Relaxed structures: Mn2CoIn

In Mn2CoIn, one Co atom in 8 was replaced by Ni or Zn. All runs used one cell of 32 atoms, in which the atoms and the lattice relaxed.

Mn2CoIn (F-43m), spin-polarized, relaxed in r2SCAN (doubtful):
{"group": "F-43m", "cell": {"a": 6.208}, "sites": [["Co", "4b", 0, 0, 0.5], ["In", "4c", 0.25, 0.25, 0.25], ["Mn", "4a", 0, 0, 0], ["Mn", "4d", 0.25, 0.25, 0.75]]}

Mn2CoIn (F-43m), spin-polarized, relaxed in r2SCAN+rVV10 (doubtful):
{"group": "F-43m", "cell": {"a": 6.174}, "sites": [["Co", "4b", 0, 0, 0.5], ["In", "4c", 0.25, 0.25, 0.25], ["Mn", "4a", 0, 0, 0], ["Mn", "4d", 0.25, 0.25, 0.75]]}

Ni substituting for Co in Mn2CoIn (F-43m), 1 in 8, spin-polarized, relaxed in r2SCAN (doubtful):
{"group": "F-43m", "cell": {"a": 12.414}, "sites": [["Co", "4c", 0.25, 0.25, 0.25], ["Co", "24f", 0, 0, 0.2492], ["In", "16e", 0.1249, 0.1249, 0.3751], ["In", "16e", 0.1258, 0.1258, 0.8742], ["Mn", "4a", 0, 0, 0], ["Mn", "4b", 0, 0, 0.5], ["Mn", "16e", 0.1243, 0.1243, 0.6243], ["Mn", "16e", 0.1251, 0.1251, 0.1251], ["Mn", "24g", 0.0006, 0.25, 0.25], ["Ni", "4d", 0.25, 0.25, 0.75]]}

Ni substituting for Co in Mn2CoIn (F-43m), 1 in 8, spin-polarized, relaxed in PBEsol (doubtful):
{"group": "F-43m", "cell": {"a": 11.942}, "sites": [["Co", "4c", 0.25, 0.25, 0.25], ["Co", "24f", 0, 0, 0.2498], ["In", "16e", 0.125, 0.125, 0.375], ["In", "16e", 0.1253, 0.1253, 0.8747], ["Mn", "4a", 0, 0, 0], ["Mn", "4b", 0, 0, 0.5], ["Mn", "16e", 0.1238, 0.1238, 0.6238], ["Mn", "16e", 0.1248, 0.1248, 0.1248], ["Mn", "24g", 0.0008, 0.25, 0.25], ["Ni", "4d", 0.25, 0.25, 0.75]]}

Ni substituting for Co in Mn2CoIn (F-43m), 1 in 8, spin-polarized, relaxed in r2SCAN+rVV10 (doubtful):
{"group": "F-43m", "cell": {"a": 12.347}, "sites": [["Co", "4c", 0.25, 0.25, 0.25], ["Co", "24f", 0, 0, 0.2499], ["In", "16e", 0.1243, 0.1243, 0.3757], ["In", "16e", 0.1259, 0.1259, 0.8741], ["Mn", "4a", 0, 0, 0], ["Mn", "4b", 0, 0, 0.5], ["Mn", "16e", 0.1228, 0.1228, 0.1228], ["Mn", "16e", 0.1246, 0.1246, 0.6246], ["Mn", "24g", 0.0031, 0.25, 0.25], ["Ni", "4d", 0.25, 0.25, 0.75]]}

Zn substituting for Co in Mn2CoIn (F-43m), 1 in 8, spin-polarized, relaxed in r2SCAN (doubtful):
{"group": "F-43m", "cell": {"a": 12.462}, "sites": [["Co", "4c", 0.25, 0.25, 0.25], ["Co", "24f", 0, 0, 0.2503], ["In", "16e", 0.1231, 0.1231, 0.8769], ["In", "16e", 0.1254, 0.1254, 0.3746], ["Mn", "4a", 0, 0, 0], ["Mn", "4b", 0, 0, 0.5], ["Mn", "16e", 0.1228, 0.1228, 0.6228], ["Mn", "16e", 0.1255, 0.1255, 0.1255], ["Mn", "24g", 0, 0.25, 0.75], ["Zn", "4d", 0.25, 0.25, 0.75]]}

Zn substituting for Co in Mn2CoIn (F-43m), 1 in 8, spin-polarized, relaxed in PBEsol (doubtful):
{"group": "F-43m", "cell": {"a": 11.981}, "sites": [["Co", "4c", 0.25, 0.25, 0.25], ["Co", "24f", 0, 0, 0.2504], ["In", "16e", 0.1229, 0.1229, 0.8771], ["In", "16e", 0.1254, 0.1254, 0.3746], ["Mn", "4a", 0, 0, 0], ["Mn", "4b", 0, 0, 0.5], ["Mn", "16e", 0.1222, 0.1222, 0.6222], ["Mn", "16e", 0.1253, 0.1253, 0.1253], ["Mn", "24g", 0, 0.25, 0.25], ["Zn", "4d", 0.25, 0.25, 0.75]]}

Zn substituting for Co in Mn2CoIn (F-43m), 1 in 8, spin-polarized, relaxed in r2SCAN+rVV10 (doubtful):
{"group": "F-43m", "cell": {"a": 12.38}, "sites": [["Co", "4c", 0.25, 0.25, 0.25], ["Co", "24f", 0, 0, 0.2505], ["In", "16e", 0.1229, 0.1229, 0.8771], ["In", "16e", 0.1249, 0.1249, 0.3751], ["Mn", "4a", 0, 0, 0], ["Mn", "4b", 0, 0, 0.5], ["Mn", "16e", 0.1239, 0.1239, 0.6239], ["Mn", "16e", 0.1267, 0.1267, 0.1267], ["Mn", "24g", 0.0005, 0.25, 0.25], ["Zn", "4d", 0.25, 0.25, 0.75]]}
